Relaxed structures: Hf2SnSiO8

The Sn and Hf atoms of Hf2SnSiO8 were arranged in different patterns on the sites that they share. All patterns used one cell of 24 atoms with 6 of these sites, and the atoms and the lattice relaxed.

Hf2SnSiO8 (Cmmm), relaxed in PBE (VASP):
{"group": "Cmmm", "cell": {"a": 6.627, "b": 6.668, "c": 6.215}, "sites": [["Hf", "4l", 0, 0.5, 0.2398], ["O", "4g", 0.2174, 0.5, 0], ["O", "4h", 0.1932, 0.5, 0.5], ["O", "8n", 0, 0.1848, 0.2196], ["Si", "2a", 0, 0, 0], ["Sn", "2d", 0, 0, 0.5]]}

Hf2SnSiO8 (Immm), relaxed in r2SCAN (VASP):
{"group": "Immm", "cell": {"a": 6.553, "b": 6.592, "c": 12.325}, "sites": [["Hf", "2a", 0, 0, 0], ["Hf", "2c", 0, 0, 0.5], ["Hf", "4j", 0, 0.5, 0.3692], ["O", "4g", 0, 0.308, 0], ["O", "4h", 0, 0.308, 0.5], ["O", "8l", 0, 0.2783, 0.2511], ["O", "8m", 0.1838, 0, 0.3608], ["O", "8m", 0.1841, 0, 0.1395], ["Si", "4i", 0, 0, 0.2481], ["Sn", "4j", 0, 0.5, 0.131]]}

Hf2SnSiO8 (Immm), relaxed in PBE (VASP):
{"group": "Immm", "cell": {"a": 6.622, "b": 6.664, "c": 12.42}, "sites": [["Hf", "2a", 0, 0, 0], ["Hf", "2c", 0, 0, 0.5], ["Hf", "4j", 0, 0.5, 0.3695], ["O", "4g", 0, 0.3075, 0], ["O", "4h", 0, 0.3081, 0.5], ["O", "8l", 0, 0.2786, 0.2519], ["O", "8m", 0.1829, 0, 0.3611], ["O", "8m", 0.1839, 0, 0.1392], ["Si", "4i", 0, 0, 0.2477], ["Sn", "4j", 0, 0.5, 0.131]]}

Hf2SnSiO8 (Imm2), relaxed in r2SCAN (VASP):
{"group": "Imm2", "cell": {"a": 6.568, "b": 6.574, "c": 12.342}, "sites": [["Hf", "2a", 0, 0, 0.498], ["Hf", "2b", 0, 0.5, 0.1283], ["Hf", "2b", 0, 0.5, 0.3683], ["Hf", "2b", 0, 0.5, 0.869], ["O", "4c", 0.1923, 0.5, 0.501], ["O", "4c", 0.1928, 0.5, 0.9991], ["O", "4c", 0.2195, 0.5, 0.2501], ["O", "4c", 0.2214, 0.5, 0.7512], ["O", "4d", 0, 0.1835, 0.6387], ["O", "4d", 0, 0.1841, 0.3586], ["O", "4d", 0, 0.1844, 0.8605], ["O", "4d", 0, 0.1851, 0.1388], ["Si", "2a", 0, 0, 0.2484], ["Si", "2a", 0, 0, 0.7504], ["Sn", "2a", 0, 0, 0.0002], ["Sn", "2b", 0, 0.5, 0.6317]]}

Hf2SnSiO8 (Imm2), relaxed in PBE (VASP):
{"group": "Imm2", "cell": {"a": 6.638, "b": 6.642, "c": 12.443}, "sites": [["Hf", "2a", 0, 0, 0.4977], ["Hf", "2b", 0, 0.5, 0.1278], ["Hf", "2b", 0, 0.5, 0.3677], ["Hf", "2b", 0, 0.5, 0.8692], ["O", "4c", 0.1917, 0.5, 0.5006], ["O", "4c", 0.1928, 0.5, 0.9991], ["O", "4c", 0.218, 0.5, 0.2501], ["O", "4c", 0.2211, 0.5, 0.7521], ["O", "4d", 0, 0.1823, 0.6385], ["O", "4d", 0, 0.1839, 0.3589], ["O", "4d", 0, 0.1845, 0.86], ["O", "4d", 0, 0.1853, 0.1392], ["Si", "2a", 0, 0, 0.2486], ["Si", "2a", 0, 0, 0.7503], ["Sn", "2a", 0, 0, 0.0002], ["Sn", "2b", 0, 0.5, 0.6318]]}
